Trigonal Hf2ZrSn2S10 from first principles

This crystal was derived from Hf2ZrSn2Se10 (P-3m1; itself made from HfSe2 by substitution) by replacing Se by S.

Method
The geometry is from r2SCAN+D3(BJ) (VASP, 450 eV cutoff) under symmetry constraints. Single-point runs followed with the hybrid HSE06+D3(BJ) (VASP). Values from rev-vdW-DF2 (VASP) follow a separate relaxation.

Computing times, on virtual CPUs of a shared Intel Xeon server
Method | k-points | One run
r2SCAN+D3(BJ) (VASP) | 8×8×1 | not given
rev-vdW-DF2 (VASP) | 8×8×1 | not given
TASK (GPAW) | 8×8×1 | 6.1 min on 2 CPUs
r2SCAN (VASP) | 8×8×1 | not given
HSE06+D3(BJ) (VASP) | 8×8×1 | not given
One run is the wall time to compute the 15-atom cell from scratch, at fixed geometry with those k-points, plus any analysis of its bands, orbitals and charges, which differs between methods. HSE06+D3(BJ) (VASP) takes its exact exchange from every second k-point along each axis.

The formation energy's elemental references include the S8 molecule.

Structure
The crystal is trigonal (P-3m1). Its primitive cell in POSCAR format:
Hf2ZrSn2S10
1.0
1.8224 -3.1566 0
1.8224 3.1566 0
0 0 29.4598
S Zr Sn Hf
10 1 2 2
Direct
0.6667 0.3333 0.0513
0.3333 0.6667 0.9487
0.6667 0.3333 0.2531
0.3333 0.6667 0.1509
0.6667 0.3333 0.4507
0.3333 0.6667 0.3497
0.6667 0.3333 0.6503
0.3333 0.6667 0.5493
0.6667 0.3333 0.8491
0.3333 0.6667 0.7469
0 0 0.5
0 0 0.8989
0 0 0.1011
0 0 0.3014
0 0 0.6986

Hf has 6 S at 2.54 Å; Zr has 6 S at 2.56 Å; Sn has 6 S at 2.56 Å.

Properties
Property | Method and value
Band gap (eV) | r2SCAN+D3(BJ) gives 1.31, HSE06+D3(BJ) gives 1.85, rev-vdW-DF2 gives 0.91
Formation energy (eV/atom) | r2SCAN+D3(BJ) gives −1.363, rev-vdW-DF2 gives −1.238
Volume per atom (Å³) | r2SCAN+D3(BJ) gives 22.60, rev-vdW-DF2 gives 22.49
Harmonic-mean electron mass (m_e) | r2SCAN+D3(BJ) gives 0.746
Harmonic-mean hole mass (m_e) | r2SCAN+D3(BJ) gives 1.11

In r2SCAN+D3(BJ) the gap is indirect; the valence edge is mainly S p; the conduction edge is mainly Zr d.